Crystal record: HfS2I2 (P-1)

HfS2I2 was modelled from ZrSe2I2 (P-1) by replacing Zr by Hf, then replacing Se by S.

Method
Structure relaxed by HSE06+D3 in the program VASP. Relaxed separately: r2SCAN+D3(BJ) (VASP) and the machine-learned potential PET-MAD-S 1.6+D3(BJ).

Computing times, on virtual CPUs of a shared Intel Xeon server
Method | k-points | One run
HSE06+D3 (VASP) | 2×2×2 | not given
r2SCAN+D3(BJ) (VASP) | 4×4×4 | not given
GLLB-SC (GPAW) | 4×4×4 | 8.1 min on 2 CPUs
revM06 (VASP) | 2×2×2 | not given
PET-MAD-S 1.6+D3(BJ) | n/a | under 1 s on 1 CPU
One run is the wall time to compute the 10-atom cell from scratch, at fixed geometry with those k-points, plus any analysis of its bands, orbitals and charges, which differs between methods. Semilocal runs correct the energies, forces and stresses of HSE06+D3 (VASP) for a coarse k-mesh, and a single run's time leaves them out.

Spin-orbit coupling is left out of the properties listed below, though the crystal holds I. The formation energy's elemental references include the I2 molecule and the S8 molecule. HSE06+D3 (VASP): In tests on layered crystals, this functional mostly had a layer's own lattice within 1%, but put the layers 2 to 3% too far apart. The HSE06+D3 k-mesh is coarse, which can put its gap about 0.05 eV off.

Structure
data_HfS2I2
_symmetry_space_group_name_H-M 'P-1'
_symmetry_Int_Tables_number 2
_cell_length_a 7.114
_cell_length_b 7.128
_cell_length_c 7.998
_cell_angle_alpha 67.68
_cell_angle_beta 64.15
_cell_angle_gamma 61.18
loop_
_atom_site_label
_atom_site_fract_x
_atom_site_fract_y
_atom_site_fract_z
S1 0.6248 0.0498 0.7199
S2 0.2127 0.2211 0.1072
Hf1 0.6356 0.1342 0.0008
I1 0.0642 0.1799 0.7569
I2 0.5293 0.4159 0.2419

Properties
Property | Method and value
Band gap (eV) | HSE06+D3 gives 2.33, r2SCAN+D3(BJ) gives 1.70
Formation energy (eV/atom) | r2SCAN+D3(BJ) gives −1.254, PET-MAD-S 1.6+D3(BJ) gives −1.263
Volume per atom (Å³) | HSE06+D3 gives 31.23, r2SCAN+D3(BJ) gives 30.48, PET-MAD-S 1.6+D3(BJ) gives 30.27
Bulk modulus (GPa) | PET-MAD-S 1.6+D3(BJ) gives 19

In HSE06+D3 the gap is indirect. revM06 typically makes a semiconductor's gap 1.3 eV too wide. The hybrid revM06 in the program VASP disagrees on the band gap, giving 3.93 eV.

Stability
At 0 K, PET-MAD-S 1.6+D3(BJ) finds no imaginary vibration in a supercell of 80 atoms.